BiSb3Se2Te4 (Pm)

The starting structure is that of Sb2SeTe2 (R-3m), with 1/4 of the Sb replaced by Bi in one ordered arrangement.

PBE+D3(BJ): plane-wave DFT (GPAW), gave the structure
PET-OMAD-S+D3(BJ): machine-learned potential, relaxed for itself

Computing times, on virtual CPUs of a shared server
Method | k-points | One run
PBE+D3(BJ) (GPAW) | 4×6×3 | 2.3 min on 6 CPUs
HSE06@PBE (GPAW) | 2×3×2 | 84 s on 4 CPUs
PET-OMAD-S+D3(BJ) | n/a | under 1 s on 1 CPU
One run is the wall time to compute the 10-atom cell from scratch, at fixed geometry with those k-points, plus any analysis of its bands, orbitals and charges, which differs between methods.

Method | Formation energy (eV/atom) | Volume per atom (Å³) | Bulk modulus (GPa)
PBE+D3(BJ) | −0.214 | 30.08 | n/a
PET-OMAD-S+D3(BJ) | −0.211 | 28.46 | 47

At 0 K, PET-OMAD-S+D3(BJ) finds no imaginary vibration in a supercell of 80 atoms.

The crystal is monoclinic (Pm). Its primitive cell in POSCAR format:
BiSb3Se2Te4
1.0
7.2971 0 0.0017
0 4.2075 0
-2.4301 0 9.7979
Se Sb Te Bi
2 3 4 1
Direct
0.4982 0 0.5047
0.0041 0.5 0.5015
0.1042 0 0.3171
0.8935 0 0.6793
0.3946 0.5 0.6853
0.2851 0 0.8608
0.7196 0 0.1358
0.7868 0.5 0.8565
0.2062 0.5 0.1393
0.6076 0.5 0.3198

Bi has 3 Se at 3.03 to 3.04 and 3 Te at 3.05 Å; Sb has 3 Se at 3.00 to 3.04 and 3 Te at 2.96 to 3.00 Å.